Relaxed structures: In6AlP7

The amount of Zn in In6AlP7 was varied, by putting it in place of one In atom (site 4 of 6) in cells of 42 and 14 atoms. In each cell the atoms and the lattice relaxed.

In6AlP7 (R3m), relaxed in r2SCAN+D4:
{"group": "R3m", "cell": {"a": 4.119, "c": 70.709}, "sites": [["Al", "3a", 0, 0, 0.4285], ["In", "3a", 0, 0, 0.0011], ["In", "3a", 0, 0, 0.1409], ["In", "3a", 0, 0, 0.2861], ["In", "3a", 0, 0, 0.571], ["In", "3a", 0, 0, 0.7161], ["In", "3a", 0, 0, 0.856], ["P", "3a", 0, 0, 0.1046], ["P", "3a", 0, 0, 0.2501], ["P", "3a", 0, 0, 0.3952], ["P", "3a", 0, 0, 0.535], ["P", "3a", 0, 0, 0.6802], ["P", "3a", 0, 0, 0.82], ["P", "3a", 0, 0, 0.9651]]}

Zn substituting for In (site 4 of 6) in In6AlP7 (R3m), 5.56% Zn, relaxed in r2SCAN:
42
Lattice="6.1721 3.563 0.0012 6.1724 -3.5636 0.0023 2.0509 -1.1841 -23.532" pbc="T T T"
In 2.052 -1.184 -23.463
In 6.166 -1.184 -23.468
In 10.281 -1.186 -23.46
P 6.166 -3.559 -22.577
P 4.11 0.003 -22.574
P 8.222 0.003 -22.577
In 6.167 -3.56 -20.025
In 4.11 0.003 -20.022
In 8.224 0.002 -20.025
P 8.223 -2.372 -19.141
P 6.168 1.192 -19.142
P 10.281 1.189 -19.141
Al 4.11 -2.373 -16.773
Al 8.224 -2.373 -16.772
Al 6.168 1.191 -16.773
P 2.056 -1.183 -16.108
P 6.163 -1.183 -16.107
P 10.282 -1.19 -16.105
In 2.09 -1.164 -13.523
In 6.13 -1.164 -13.522
In 10.282 -1.228 -13.521
P 6.167 -3.561 -12.687
P 8.224 0.003 -12.687
P 4.11 0.003 -12.547
Zn 4.112 0.001 -10.159
In 6.17 -3.562 -10.128
In 8.227 0.001 -10.128
P 8.335 -2.436 -9.362
P 4.112 -2.249 -9.363
P 6.061 1.127 -9.363
In 4.114 -2.364 -6.833
In 8.239 -2.381 -6.832
In 6.162 1.182 -6.833
P 6.178 -1.192 -5.917
P 10.286 -1.179 -5.915
P 8.221 2.372 -5.917
In 6.175 -1.19 -3.375
In 10.287 -1.185 -3.374
In 8.227 2.373 -3.375
P 6.173 -3.564 -2.476
P 4.115 0 -2.486
P 8.23 -0.001 -2.476

Zn substituting for In (site 4 of 6) in In6AlP7 (R3m), 5.56% Zn, relaxed in PBEsol:
42
Lattice="6.1459 3.5478 0.0014 6.1464 -3.5486 0.0026 2.0412 -1.1787 -23.4038" pbc="T T T"
In 2.042 -1.178 -23.336
In 6.138 -1.179 -23.342
In 10.237 -1.18 -23.334
P 6.139 -3.543 -22.455
P 4.091 0.003 -22.453
P 8.186 0.003 -22.455
In 6.14 -3.544 -19.916
In 4.092 0.003 -19.912
In 8.188 0.002 -19.916
P 8.187 -2.362 -19.037
P 6.141 1.187 -19.039
P 10.237 1.183 -19.037
Al 8.189 -2.363 -16.671
Al 6.141 1.186 -16.672
Al 10.238 1.184 -16.671
P 2.047 -1.178 -16.016
P 6.136 -1.178 -16.015
P 10.238 -1.185 -16.013
In 2.081 -1.158 -13.445
In 6.103 -1.159 -13.443
In 10.238 -1.224 -13.442
P 6.141 -3.546 -12.614
P 8.189 0.002 -12.614
P 4.092 0.003 -12.467
In 6.143 -3.547 -10.066
Zn 4.095 0.001 -10.099
In 8.192 0.001 -10.066
P 8.305 -2.43 -9.318
P 4.094 -2.233 -9.32
P 6.029 1.118 -9.319
In 4.096 -2.354 -6.801
In 8.203 -2.371 -6.799
In 6.136 1.178 -6.801
P 6.152 -1.186 -5.89
P 10.242 -1.174 -5.888
P 8.186 2.362 -5.889
In 6.149 -1.185 -3.36
In 10.244 -1.18 -3.359
In 8.191 2.363 -3.36
P 6.146 -3.548 -2.466
P 4.097 0 -2.476
P 8.195 0 -2.466

Zn substituting for In (site 4 of 6) in In6AlP7 (R3m), 5.56% Zn, relaxed in r2SCAN+D4:
42
Lattice="6.1525 3.5517 0.0011 6.1529 -3.5524 0.0023 2.0444 -1.1804 -23.4565" pbc="T T T"
In 2.046 -1.18 -23.387
In 6.146 -1.18 -23.393
In 10.249 -1.182 -23.385
P 6.147 -3.548 -22.503
P 4.097 0.003 -22.501
P 8.196 0.003 -22.503
In 6.148 -3.549 -19.96
In 4.097 0.003 -19.956
In 8.198 0.002 -19.96
P 8.197 -2.365 -19.078
P 6.149 1.188 -19.079
P 10.249 1.185 -19.078
Al 8.198 -2.365 -16.715
Al 6.148 1.187 -16.716
Al 10.249 1.186 -16.715
P 2.05 -1.179 -16.056
P 6.144 -1.179 -16.055
P 10.25 -1.186 -16.054
In 2.084 -1.16 -13.481
In 6.111 -1.16 -13.479
In 10.25 -1.225 -13.478
P 6.148 -3.55 -12.646
P 8.199 0.003 -12.646
P 4.097 0.003 -12.505
In 6.15 -3.551 -10.095
Zn 4.099 0.001 -10.127
In 8.201 0.001 -10.095
P 8.31 -2.43 -9.334
P 4.099 -2.241 -9.335
P 6.041 1.122 -9.335
In 4.101 -2.357 -6.813
In 8.213 -2.374 -6.812
In 6.142 1.179 -6.813
P 6.159 -1.188 -5.899
P 10.253 -1.175 -5.897
P 8.195 2.364 -5.899
In 6.156 -1.186 -3.365
In 10.255 -1.181 -3.364
In 8.201 2.366 -3.365
P 6.153 -3.552 -2.468
P 4.101 0 -2.478
P 8.203 -0.001 -2.468

Zn substituting for In (site 4 of 6) in In6AlP7 (R3m), 16.7% Zn, relaxed in r2SCAN:
14
Lattice="4.0872 0 0 2.0436 3.5396 0 0 -2.3597 23.3008" pbc="T T T"
In 4.087 0 0.042
P 2.044 1.18 0.95
In 2.044 1.18 3.499
P 4.087 2.36 4.402
Al 4.087 2.36 6.77
P 4.087 0 7.438
In 4.087 0 10.029
P 2.044 1.18 10.919
Zn 2.044 1.18 13.303
P 2.044 -1.18 13.868
In 2.044 -1.18 16.391
P 4.087 0 17.342
In 4.087 0 19.878
P 2.044 1.18 20.797

Zn substituting for In (site 4 of 6) in In6AlP7 (R3m), 16.7% Zn, relaxed in PBEsol:
14
Lattice="4.0677 0 0 2.0338 3.5227 0 0 -2.3485 23.1713" pbc="T T T"
In 4.068 0 0.036
P 2.034 1.174 0.944
In 2.034 1.174 3.48
P 4.068 2.348 4.381
Al 4.068 2.348 6.746
P 4.068 0 7.408
In 4.068 0 9.983
P 2.034 1.174 10.881
Zn 2.034 1.174 13.253
P 2.034 -1.174 13.767
In 2.034 -1.174 16.28
P 4.068 0 17.232
In 4.068 0 19.754
P 2.034 1.174 20.675

Zn substituting for In (site 4 of 6) in In6AlP7 (R3m), 16.7% Zn, relaxed in r2SCAN+D4:
14
Lattice="4.074 0 0 2.037 3.5282 0 0 -2.3521 23.2187" pbc="T T T"
In 4.074 0 0.04
P 2.037 1.176 0.948
In 2.037 1.176 3.488
P 4.074 2.352 4.39
Al 4.074 2.352 6.752
P 4.074 0 7.415
In 4.074 0 9.996
P 2.037 1.176 10.886
Zn 2.037 1.176 13.263
P 2.037 -1.176 13.811
In 2.037 -1.176 16.326
P 4.074 0 17.277
In 4.074 0 19.804
P 2.037 1.176 20.722
